Relaxed structures: Cs2MoCl6

In Cs2MoCl6, every Mo atom was replaced by Ti, Sn, Hf or W. Each began in the structure of Cs2MoCl6, and the atoms and the lattice relaxed within its symmetry.

Cs2MoCl6 (Fm-3m), spin-polarized, relaxed in AM05 (VASP):
{"group": "Fm-3m", "cell": {"a": 10.507}, "sites": [["Cl", "24e", 0, 0, 0.2258], ["Cs", "8c", 0.25, 0.25, 0.25], ["Mo", "4a", 0, 0, 0]]}

Cs2MoCl6 (Fm-3m), spin-polarized, relaxed in r2SCAN (our DFT code):
{"group": "Fm-3m", "cell": {"a": 10.351}, "sites": [["Cl", "24e", 0, 0, 0.2313], ["Cs", "8c", 0.25, 0.25, 0.25], ["Mo", "4a", 0, 0, 0]]}

Cs2TiCl6 (Fm-3m), relaxed in PBE (our DFT code):
{"group": "Fm-3m", "cell": {"a": 10.598}, "sites": [["Cl", "24e", 0, 0, 0.2233], ["Cs", "8c", 0.25, 0.25, 0.25], ["Ti", "4a", 0, 0, 0]]}

Cs2TiCl6 (Fm-3m), relaxed in AM05 (VASP):
{"group": "Fm-3m", "cell": {"a": 10.507}, "sites": [["Cl", "24e", 0, 0, 0.2232], ["Cs", "8c", 0.25, 0.25, 0.25], ["Ti", "4a", 0, 0, 0]]}

Cs2HfCl6 (Fm-3m), relaxed in PBE (our DFT code):
{"group": "Fm-3m", "cell": {"a": 10.758}, "sites": [["Cl", "24e", 0, 0, 0.2297], ["Cs", "8c", 0.25, 0.25, 0.25], ["Hf", "4a", 0, 0, 0]]}

Cs2HfCl6 (Fm-3m), relaxed in AM05 (VASP):
{"group": "Fm-3m", "cell": {"a": 10.675}, "sites": [["Cl", "24e", 0, 0, 0.2288], ["Cs", "8c", 0.25, 0.25, 0.25], ["Hf", "4a", 0, 0, 0]]}

Cs2WCl6 (Fm-3m), relaxed in PBE (our DFT code):
{"group": "Fm-3m", "cell": {"a": 10.571}, "sites": [["Cl", "24e", 0, 0, 0.2261], ["Cs", "8c", 0.25, 0.25, 0.25], ["W", "4a", 0, 0, 0]]}

Cs2WCl6 (Fm-3m), relaxed in AM05 (VASP):
{"group": "Fm-3m", "cell": {"a": 10.449}, "sites": [["Cl", "24e", 0, 0, 0.2262], ["Cs", "8c", 0.25, 0.25, 0.25], ["W", "4a", 0, 0, 0]]}
